Computed properties of BaMg2Au4Zn (R-3m)

The starting structure is a calculated one from the Alexandria database (agm004802176).

Method
VASP relaxed the cell in r2SCAN, with PBE PAW potentials (Mg, Zn, Ba_sv_GW, Au), a 520 eV cutoff, Gaussian smearing of 0.1 eV. A copy was also relaxed with PBEsol (VASP) and the machine-learned potential PET-OMAD-S.

Computing times, on virtual CPUs of a shared Intel Xeon server
Method | k-points | One run
r2SCAN (VASP) | 10×10×10 | 4.9 min on 12 CPUs
PBEsol (VASP) | 10×10×10 | 2.9 min on 4 CPUs
r2SCAN+rVV10 (VASP) | 10×10×10 | 14 min on 8 CPUs
PET-OMAD-S | n/a | under 1 s on 1 CPU
One run is the wall time to compute the 8-atom cell from scratch, at fixed geometry with those k-points, plus any analysis of its bands, orbitals and charges, which differs between methods.

The density of states is a broadened average over interpolated bands, and can be 20% or more from the value at the Fermi level itself. The k-mesh alone can make changes of about 3% in the density of states, so its trend here is hardly resolved.

Structure
Trigonal, R-3m (No. 166, hexagonal axes), with a = 4.545 Å, c = 29.090 Å
Mg 6c (0, 0, 0.2310)
Zn 3b (0, 0, 1/2)
Ba 3a (0, 0, 0)
Au 6c (0, 0, 0.1349), 6c (0, 0, 0.4083)

Properties
Method | Formation energy (eV/atom) | Bulk modulus (GPa) | Density of states within 0.4 eV of E_F (states/eV per atom)
r2SCAN | −0.560 | n/a | 0.36
PBEsol | −0.509 | n/a | 0.38
PET-OMAD-S | −0.490 | 63 | n/a

Stability
At 0 K, PET-OMAD-S finds no imaginary vibration in a supercell of 32 atoms.